Crystal record: MgGeSi2P4 (I-4)

This crystal was derived from MgGeSi2N4 (I-4; itself made from MgSiN2 by substitution) by replacing N by P.

How was it computed?
PBE: plane-wave DFT (VASP), gave the structure
PET-OMat-S: machine-learned potential, relaxed for itself

Computing times, on virtual CPUs of a shared server
Method | k-points | One run
PBE (VASP) | 9×9×9 | 5.3 min on 1 CPU
PET-OMat-S | n/a | under 1 s on 1 CPU
One run is the wall time to compute the 8-atom cell from scratch, at fixed geometry with those k-points, plus any analysis of its bands, orbitals and charges, which differs between methods.

A machine-learned potential finds that this structure, once disturbed, distorts and gains at least 23 meV per atom. The density of states is a broadened average over interpolated bands, and can be 20% or more from the value at the Fermi level itself. The formation energy's elemental references include orthorhombic P.

Where are the atoms?
The crystal is tetragonal (I-4). Its primitive cell in extended XYZ format, in Å:
8
Lattice="-2.9487 2.9487 4.8242 2.9487 -2.9487 4.8242 2.9487 2.9487 -4.8242" pbc="T T T"
P 1.472 1.227 3.61
P 4.175 1.477 1.214
P 1.477 1.722 -1.214
P -1.227 1.472 6.039
Mg 0 0 0
Si 2.949 0 2.412
Si 0 0 4.824
Ge 0 2.949 2.412

What does the calculation predict?
Property | PBE | PET-OMat-S
Formation energy (eV/atom) | −0.157 | −0.164
Volume per atom (Å³) | 20.97 | 20.95
Density of states at E_F (states/eV per atom) | 0.20 | n/a

It has no band gap in PBE.

What is known of its stability?
At 0 K, PET-OMat-S finds it unstable against strain.